Computed properties of TaNbWMo (Pm)

TaNbWMo was modelled from TiNbWMo (Pm; itself made from TiMo by substitution) by replacing Ti by Ta.

Structure relaxed by PBEsol in a DFT program. Relaxed separately: the machine-learned potential MACE-MPA-0.

Computing times, on virtual CPUs of a shared Intel Xeon (Granite Rapids) server
Method | k-points | One run
PBEsol | 13×8×7 | 2.1 min on 1 CPU
r2SCAN | 13×8×7 | 1.9 min on 1 CPU
MACE-MPA-0 | n/a | under 1 s on 1 CPU
One run is the wall time to compute the 4-atom cell from scratch, at fixed geometry with those k-points, plus any analysis of its bands, orbitals and charges, which differs between methods.

The plasma energy is the unscreened one, from the bands' slopes on the Fermi surface, which was sampled on a fine grid of its own, and not on the k-mesh. It is not the plasmon's energy, which is shifted by transitions between bands. Among metals that have been measured, Drude fits to optical data mostly come within 10% of such values for simple and noble metals. They are up to about 40% lower for transition metals and their compounds, and lower still for strongly correlated ones. The mean over directions is a root mean square. Spin-orbit coupling can matter with Ta and W: in tests on metals with 5d elements, it lowered the plasma energy by 5% typically and 17% at most. The resistivity is only the part that phonons cause in a perfect, ordered crystal, by the Boltzmann equation with harmonic phonons and no thermal expansion. In tests, half of 39 compounds measured 1.2 to 2 times PBEsol's, in part from their defects. A third measured more, carbides often several times as much, and a few somewhat less. Spin-orbit coupling is left out, and can matter with Ta or W: in tests with Ta, W, Re, Ir and Pt, leaving it out put the resistivity 4 to 36% low. The mean over directions is the inverse of the mean conductivity, and is near a polycrystal's value.

The crystal is monoclinic (Pm). Its primitive cell in POSCAR format:
TaNbWMo
1.0
2.7888 0 -0.0528
0 4.4914 0
-0.8013 0 5.2483
Ta Nb Mo W
1 1 1 1
Direct
0.7542 0.5 0.2498
0.2463 0.5 0.7504
0.0036 0 0.0002
0.496 0 0.4996

At 0 K, PBEsol finds no imaginary vibration in a supercell of 96 atoms.

Formation energy (eV/atom): PBEsol gives −0.078, MACE-MPA-0 gives −0.074
Volume per atom (Å³): PBEsol gives 16.39, MACE-MPA-0 gives 16.89
Resistivity from phonons at 300 K (mean over directions), in μΩ cm: PBEsol gives 5.8
Drude plasma energy (mean over directions), in eV: PBEsol gives 7.52

It has no band gap in PBEsol.

A sample of this composition has been made, with a cell that fits Im-3m (Senkov et al., 2011).